Relaxed structures: ZrNb4

In ZrNb4, every Zr atom was replaced by Sc, Cr, Mn or Ta. Each began in the structure of ZrNb4, and the atoms and the lattice relaxed within its symmetry.

ScNb4 (C2/m), relaxed in PBEsol:
{"group": "C2/m", "cell": {"a": 13.919, "b": 4.691, "c": 2.803, "beta": 96.93}, "sites": [["Nb", "4i", 0.1031, 0.5, 0.4487], ["Nb", "4i", 0.2036, 0, 0.8038], ["Sc", "2a", 0, 0, 0]]}

ScNb4 (C2/m), relaxed in HSE06:
{"group": "C2/m", "cell": {"a": 14.051, "b": 4.76, "c": 2.808, "beta": 95.34}, "sites": [["Nb", "4i", 0.1043, 0.5, 0.4765], ["Nb", "4i", 0.2046, 0, 0.82], ["Sc", "2a", 0, 0, 0]]}

CrNb4 (C2/m), relaxed in PBEsol:
{"group": "C2/m", "cell": {"a": 13.059, "b": 4.419, "c": 2.849, "beta": 98.61}, "sites": [["Cr", "2a", 0, 0, 0], ["Nb", "4i", 0.0952, 0.5, 0.3887], ["Nb", "4i", 0.1957, 0, 0.7992]]}

CrNb4 (C2/m), relaxed in HSE06:
{"group": "C2/m", "cell": {"a": 12.902, "b": 4.357, "c": 2.998, "beta": 99.35}, "sites": [["Cr", "2a", 0, 0, 0], ["Nb", "4i", 0.0941, 0.5, 0.3757], ["Nb", "4i", 0.1955, 0, 0.8129]]}

MnNb4 (C2/m), relaxed in PBEsol:
{"group": "C2/m", "cell": {"a": 12.922, "b": 4.398, "c": 2.86, "beta": 98.58}, "sites": [["Mn", "2a", 0, 0, 0], ["Nb", "4i", 0.0946, 0.5, 0.3889], ["Nb", "4i", 0.1959, 0, 0.8041]]}

MnNb4 (C2/m), relaxed in HSE06:
{"group": "C2/m", "cell": {"a": 12.924, "b": 4.342, "c": 2.963, "beta": 99.07}, "sites": [["Mn", "2a", 0, 0, 0], ["Nb", "4i", 0.0935, 0.5, 0.3788], ["Nb", "4i", 0.196, 0, 0.8123]]}

TaNb4 (C2/m), relaxed in r2SCAN:
{"group": "C2/m", "cell": {"a": 13.674, "b": 4.674, "c": 2.848, "beta": 98.04}, "sites": [["Nb", "4i", 0.0995, 0.5, 0.4127], ["Nb", "4i", 0.1994, 0, 0.7946], ["Ta", "2a", 0, 0, 0]]}

TaNb4 (C2/m), relaxed in PBEsol:
{"group": "C2/m", "cell": {"a": 13.546, "b": 4.641, "c": 2.817, "beta": 97.95}, "sites": [["Nb", "4i", 0.0997, 0.5, 0.4106], ["Nb", "4i", 0.1997, 0, 0.7955], ["Ta", "2a", 0, 0, 0]]}

TaNb4 (C2/m), relaxed in HSE06:
{"group": "C2/m", "cell": {"a": 13.626, "b": 4.618, "c": 2.877, "beta": 98.4}, "sites": [["Nb", "4i", 0.0994, 0.5, 0.417], ["Nb", "4i", 0.1994, 0, 0.793], ["Ta", "2a", 0, 0, 0]]}

TaNb4 (C2/m), held on the lattice of ZrNb4, relaxed in r2SCAN:
{"group": "C2/m", "cell": {"a": 13.965, "b": 4.656, "c": 2.933, "beta": 97.69}, "sites": [["Nb", "4i", 0.0995, 0.5, 0.4144], ["Nb", "4i", 0.1991, 0, 0.7944], ["Ta", "2a", 0, 0, 0]]}

TaNb4 (C2/m), held on the lattice of ZrNb4, relaxed in PBEsol:
{"group": "C2/m", "cell": {"a": 13.805, "b": 4.62, "c": 2.893, "beta": 97.8}, "sites": [["Nb", "4i", 0.0998, 0.5, 0.4119], ["Nb", "4i", 0.1994, 0, 0.7955], ["Ta", "2a", 0, 0, 0]]}

TaNb4 (C2/m), held on the lattice of ZrNb4, relaxed in HSE06:
{"group": "C2/m", "cell": {"a": 13.818, "b": 4.63, "c": 2.959, "beta": 97.43}, "sites": [["Nb", "4i", 0.0996, 0.5, 0.4177], ["Nb", "4i", 0.1994, 0, 0.7934], ["Ta", "2a", 0, 0, 0]]}
